Relaxed structures: ScAs

In ScAs, a fraction x of the Sc atoms was replaced by La. Every composition used one cell of 8 atoms with 4 of these sites, and the atoms and the lattice relaxed.

ScAs (Fm-3m), relaxed in optB88-vdW (CP2K):
{"group": "Fm-3m", "cell": {"a": 5.493}, "sites": [["As", "4b", 0, 0, 0.5], ["Sc", "4a", 0, 0, 0]]}

LaSc3As4 (Pm-3m), relaxed in LDA (Quantum ESPRESSO):
{"group": "Pm-3m", "cell": {"a": 5.578}, "sites": [["As", "1b", 0.5, 0.5, 0.5], ["As", "3d", 0, 0, 0.5], ["La", "1a", 0, 0, 0], ["Sc", "3c", 0, 0.5, 0.5]]}

LaSc3As4 (Pm-3m), relaxed in optB88-vdW (CP2K):
{"group": "Pm-3m", "cell": {"a": 5.725}, "sites": [["As", "1b", 0.5, 0.5, 0.5], ["As", "3d", 0, 0, 0.5], ["La", "1a", 0, 0, 0], ["Sc", "3c", 0, 0.5, 0.5]]}

LaScAs2 (P4/mmm), relaxed in PBEsol (VASP):
{"group": "P4/mmm", "cell": {"a": 4.123, "c": 5.793}, "sites": [["As", "1b", 0, 0, 0.5], ["As", "1c", 0.5, 0.5, 0], ["La", "1a", 0, 0, 0], ["Sc", "1d", 0.5, 0.5, 0.5]]}

La3ScAs4 (Pm-3m), relaxed in PBEsol (VASP):
{"group": "Pm-3m", "cell": {"a": 5.977}, "sites": [["As", "1a", 0, 0, 0], ["As", "3c", 0, 0.5, 0.5], ["La", "3d", 0, 0, 0.5], ["Sc", "1b", 0.5, 0.5, 0.5]]}

LaAs (Fm-3m), relaxed in optB88-vdW (CP2K):
{"group": "Fm-3m", "cell": {"a": 6.209}, "sites": [["As", "4b", 0, 0, 0.5], ["La", "4a", 0, 0, 0]]}
